Relaxed structures: Ba2BiTaO6

In Ba2BiTaO6, one Ba atom in 6 was replaced by Na, Rb or Y. All runs used one cell of 30 atoms, in which the atoms and the lattice relaxed.

Na substituting for Ba in Ba2BiTaO6 (R-3), 1 in 6, spin-polarized, relaxed in r2SCAN (VASP):
30
Lattice="-3.0119 -5.2167 0 6.0237 0 0 0 0 14.6584" pbc="T T T"
Bi 0 0 0.116
Ba 0 -3.478 1.231
O 3.357 -3.294 1.174
O 1.492 -1.26 1.174
O 4.186 -0.662 1.174
Ta 3.012 -1.739 2.493
O 1.934 -2.976 3.53
O 4.622 -2.054 3.53
O 2.48 -0.187 3.53
Na 0 0 3.876
Bi 0 -3.478 4.789
Ba 3.012 -1.739 6.054
O 1.449 -4.642 6.198
O -1.733 -4.151 6.198
O 0.284 -1.64 6.198
Ta 0 0 7.271
O 2.728 -3.62 8.466
Ba 0 -3.478 8.505
O 4.783 -1.044 8.466
O 1.524 -0.553 8.466
Bi 3.012 -1.739 9.751
Ba 0 0 11.015
O 0.279 -5.069 11.126
O -1.518 -2.924 11.126
O 1.238 -2.44 11.126
Ta 0 -3.478 12.247
O -1.299 -4.506 13.411
O 1.54 -4.088 13.411
O -0.241 -1.839 13.411
Ba 3.012 -1.739 13.484

Na substituting for Ba in Ba2BiTaO6 (R-3), 1 in 6, spin-polarized, relaxed in PBEsol (Quantum ESPRESSO):
30
Lattice="-3.0021 -5.1999 0 6.0043 0 0 0 0 14.5418" pbc="T T T"
Bi 0 0 0.112
Ba 0 -3.467 1.221
O 3.373 -3.269 1.197
O 1.487 -1.286 1.197
O 4.147 -0.644 1.197
Ta 3.002 -1.733 2.463
O 1.907 -2.952 3.528
O 4.605 -2.072 3.528
O 2.494 -0.176 3.528
Na 0 0 3.821
Bi 0 -3.467 4.749
Ba 3.002 -1.733 5.998
O 1.44 -4.646 6.165
O -1.742 -4.124 6.165
O 0.302 -1.63 6.165
Ta 0 0 7.221
O 2.703 -3.611 8.414
Ba 0 -3.467 8.445
O 4.778 -1.054 8.414
O 1.525 -0.535 8.414
Bi 3.002 -1.733 9.683
Ba 0 0 10.916
O 0.298 -5.055 10.996
O -1.524 -2.931 10.996
O 1.226 -2.414 10.996
Ta 0 -3.467 12.142
O -1.257 -4.512 13.268
O 1.533 -4.032 13.268
O -0.277 -1.856 13.268
Ba 3.002 -1.733 13.386

Rb substituting for Ba in Ba2BiTaO6 (R-3), 1 in 6, spin-polarized, relaxed in r2SCAN (VASP):
30
Lattice="-3.0283 -5.2451 0 6.0566 0 0 0 0 14.769" pbc="T T T"
Bi 0 0 0.037
Ba 0 -3.497 1.238
O 3.243 -3.341 1.187
O 1.542 -1.138 1.187
O 4.3 -0.766 1.187
Ta 3.028 -1.748 2.457
O 1.686 -2.663 3.531
O 4.492 -2.454 3.531
O 2.907 -0.128 3.531
Rb 0 0 3.679
Bi 0 -3.497 4.873
Ba 3.028 -1.748 6.107
O 1.461 -4.673 6.322
O -1.749 -4.174 6.322
O 0.289 -1.643 6.322
Ta 0 0 7.373
O 2.746 -3.643 8.584
Ba 0 -3.497 8.585
O 4.811 -1.045 8.584
O 1.528 -0.556 8.584
Bi 3.028 -1.748 9.834
Ba 0 0 11.067
O 0.282 -5.096 11.212
O -1.525 -2.941 11.212
O 1.244 -2.453 11.212
Ta 0 -3.497 12.32
O -1.291 -4.522 13.499
O 1.533 -4.103 13.499
O -0.242 -1.866 13.499
Ba 3.028 -1.748 13.572

Rb substituting for Ba in Ba2BiTaO6 (R-3), 1 in 6, spin-polarized, relaxed in PBEsol (Quantum ESPRESSO):
30
Lattice="-3.0173 -5.226 0 6.0345 0 0 0 0 14.6404" pbc="T T T"
Bi 0 0 0.039
Ba 0 -3.484 1.237
O 3.289 -3.308 1.197
O 1.525 -1.194 1.197
O 4.238 -0.724 1.197
Ta 3.017 -1.742 2.435
O 1.697 -2.681 3.529
O 4.49 -2.416 3.529
O 2.865 -0.129 3.529
Rb 0 0 3.652
Bi 0 -3.484 4.835
Ba 3.017 -1.742 6.039
O 1.45 -4.677 6.275
O -1.759 -4.143 6.275
O 0.308 -1.631 6.275
Ta 0 0 7.316
O 2.717 -3.634 8.52
Ba 0 -3.484 8.525
O 4.806 -1.056 8.52
O 1.529 -0.536 8.52
Bi 3.017 -1.742 9.762
Ba 0 0 10.967
O 0.302 -5.079 11.071
O -1.532 -2.948 11.071
O 1.231 -2.425 11.071
Ta 0 -3.484 12.21
O -1.247 -4.533 13.343
O 1.532 -4.04 13.343
O -0.285 -1.88 13.343
Ba 3.017 -1.742 13.465

Y substituting for Ba in Ba2BiTaO6 (R-3), 1 in 6, relaxed in r2SCAN (VASP):
30
Lattice="-3.0627 -5.3048 0 6.1254 0 0 0 0 14.4825" pbc="T T T"
Bi 0 0 0.184
O 3.528 -3.301 1.234
O 1.503 -1.404 1.234
O 4.158 -0.599 1.234
Ba 0 -3.537 1.254
Ta 3.063 -1.768 2.488
O 2.302 -3.218 3.608
O 4.699 -1.703 3.608
O 2.188 -0.384 3.608
Y 0 0 4.115
Bi 0 -3.537 4.857
O 1.57 -4.894 5.884
O -1.961 -4.218 5.884
O 0.391 -1.498 5.884
Ba 3.063 -1.768 6.009
Ta 0 0 7.244
O 2.693 -3.684 8.258
O 4.907 -1.131 8.258
O 1.589 -0.49 8.258
Ba 0 -3.537 8.519
Bi 3.063 -1.768 9.695
O 0.325 -5.141 10.886
O -1.552 -3.016 10.886
O 1.227 -2.453 10.886
Ba 0 0 10.98
Ta 0 -3.537 12.118
O -1.25 -4.619 13.179
O 1.563 -4.078 13.179
O -0.312 -1.912 13.179
Ba 3.063 -1.768 13.387

Y substituting for Ba in Ba2BiTaO6 (R-3), 1 in 6, relaxed in PBEsol (Quantum ESPRESSO):
30
Lattice="-3.0472 -5.2778 0 6.0943 0 0 0 0 14.3559" pbc="T T T"
Bi 0 0 0.176
Ba 0 -3.519 1.209
O 3.519 -3.276 1.23
O 1.498 -1.409 1.23
O 4.125 -0.592 1.23
Ta 3.047 -1.759 2.466
O 2.276 -3.201 3.59
O 4.682 -1.706 3.59
O 2.184 -0.371 3.59
Y 0 0 4.084
Bi 0 -3.519 4.77
O 1.558 -4.877 5.837
O -1.955 -4.189 5.837
O 0.397 -1.49 5.837
Ba 3.047 -1.759 5.954
Ta 0 0 7.178
O 2.666 -3.665 8.193
O 4.888 -1.136 8.193
O 1.587 -0.476 8.193
Ba 0 -3.519 8.436
Bi 3.047 -1.759 9.599
O 0.35 -5.103 10.79
O -1.548 -3.03 10.79
O 1.197 -2.423 10.79
Ba 0 0 10.88
Ta 0 -3.519 12.003
O -1.232 -4.612 13.072
O 1.563 -4.039 13.072
O -0.331 -1.905 13.072
Ba 3.047 -1.759 13.27
